Relaxed structures: InGa5Te3Se3

Hydrostatic pressure was applied to InGa5Te3Se3. The atoms and the lattice relaxed at each pressure.

InGa5Te3Se3 (Cm), at 0.5 GPa, relaxed in r2SCAN+D3(BJ) (VASP):
{"group": "Cm", "cell": {"a": 16.913, "b": 3.956, "c": 10.28, "beta": 103.16}, "sites": [["Ga", "2a", 0.0771, 0.5, 0.0936], ["Ga", "2a", 0.135, 0, 0.4144], ["Ga", "2a", 0.2452, 0, 0.3015], ["Ga", "2a", 0.2514, 0.5, 0.697], ["Ga", "2a", 0.3614, 0.5, 0.5826], ["In", "2a", 0.4411, 0, 0.9147], ["Se", "2a", 0.0496, 0.5, 0.3211], ["Se", "2a", 0.1635, 0, 0.0697], ["Se", "2a", 0.4503, 0, 0.6592], ["Te", "2a", 0.1455, 0, 0.6735], ["Te", "2a", 0.3298, 0.5, 0.9502], ["Te", "2a", 0.35, 0.5, 0.3225]]}

InGa5Te3Se3 (Cm), at 0.5 GPa, relaxed in rev-vdW-DF2 (VASP):
{"group": "Cm", "cell": {"a": 16.752, "b": 4.001, "c": 10.249, "beta": 101.58}, "sites": [["Ga", "2a", 0.0769, 0.5, 0.0943], ["Ga", "2a", 0.1339, 0, 0.4171], ["Ga", "2a", 0.2464, 0, 0.2994], ["Ga", "2a", 0.2501, 0.5, 0.6984], ["Ga", "2a", 0.3628, 0.5, 0.5802], ["In", "2a", 0.4411, 0, 0.9142], ["Se", "2a", 0.047, 0.5, 0.3255], ["Se", "2a", 0.1653, 0, 0.0667], ["Se", "2a", 0.453, 0, 0.6554], ["Te", "2a", 0.1427, 0, 0.679], ["Te", "2a", 0.3277, 0.5, 0.9523], ["Te", "2a", 0.353, 0.5, 0.3174]]}

InGa5Te3Se3 (Cm), at 1 GPa, relaxed in r2SCAN+D3(BJ) (VASP):
{"group": "Cm", "cell": {"a": 16.726, "b": 3.946, "c": 10.18, "beta": 102.3}, "sites": [["Ga", "2a", 0.0772, 0.5, 0.094], ["Ga", "2a", 0.1346, 0, 0.4161], ["Ga", "2a", 0.246, 0, 0.3007], ["Ga", "2a", 0.2504, 0.5, 0.6976], ["Ga", "2a", 0.3617, 0.5, 0.5812], ["In", "2a", 0.4416, 0, 0.9143], ["Se", "2a", 0.0487, 0.5, 0.3235], ["Se", "2a", 0.1643, 0, 0.0686], ["Se", "2a", 0.4511, 0, 0.6566], ["Te", "2a", 0.1439, 0, 0.6767], ["Te", "2a", 0.3291, 0.5, 0.9509], ["Te", "2a", 0.3515, 0.5, 0.3198]]}

InGa5Te3Se3 (Cm), at 1 GPa, relaxed in rev-vdW-DF2 (VASP):
{"group": "Cm", "cell": {"a": 16.572, "b": 3.989, "c": 10.153, "beta": 100.73}, "sites": [["Ga", "2a", 0.077, 0.5, 0.0946], ["Ga", "2a", 0.1333, 0, 0.419], ["Ga", "2a", 0.2471, 0, 0.2988], ["Ga", "2a", 0.2492, 0.5, 0.699], ["Ga", "2a", 0.3631, 0.5, 0.5785], ["In", "2a", 0.4417, 0, 0.9137], ["Se", "2a", 0.046, 0.5, 0.3279], ["Se", "2a", 0.1661, 0, 0.0658], ["Se", "2a", 0.4538, 0, 0.6527], ["Te", "2a", 0.1412, 0, 0.6825], ["Te", "2a", 0.3271, 0.5, 0.9528], ["Te", "2a", 0.3545, 0.5, 0.3146]]}

InGa5Te3Se3 (Cm), at 1.5 GPa, relaxed in r2SCAN+D3(BJ) (VASP):
{"group": "Cm", "cell": {"a": 16.562, "b": 3.937, "c": 10.089, "beta": 101.47}, "sites": [["Ga", "2a", 0.0772, 0.5, 0.0944], ["Ga", "2a", 0.1341, 0, 0.418], ["Ga", "2a", 0.2466, 0, 0.3], ["Ga", "2a", 0.2496, 0.5, 0.6986], ["Ga", "2a", 0.3618, 0.5, 0.5795], ["In", "2a", 0.4422, 0, 0.9136], ["Se", "2a", 0.0479, 0.5, 0.3258], ["Se", "2a", 0.165, 0, 0.0677], ["Se", "2a", 0.4517, 0, 0.6538], ["Te", "2a", 0.1425, 0, 0.6801], ["Te", "2a", 0.3287, 0.5, 0.9515], ["Te", "2a", 0.3528, 0.5, 0.3171]]}

InGa5Te3Se3 (Cm), at 1.5 GPa, relaxed in rev-vdW-DF2 (VASP):
{"group": "Cm", "cell": {"a": 16.416, "b": 3.979, "c": 10.07, "beta": 99.98}, "sites": [["Ga", "2a", 0.077, 0.5, 0.0948], ["Ga", "2a", 0.1328, 0, 0.4209], ["Ga", "2a", 0.2477, 0, 0.2985], ["Ga", "2a", 0.2484, 0.5, 0.6997], ["Ga", "2a", 0.3632, 0.5, 0.5769], ["In", "2a", 0.4423, 0, 0.913], ["Se", "2a", 0.0451, 0.5, 0.3299], ["Se", "2a", 0.1669, 0, 0.0651], ["Se", "2a", 0.4544, 0, 0.6502], ["Te", "2a", 0.1397, 0, 0.6857], ["Te", "2a", 0.3267, 0.5, 0.9532], ["Te", "2a", 0.3557, 0.5, 0.312]]}
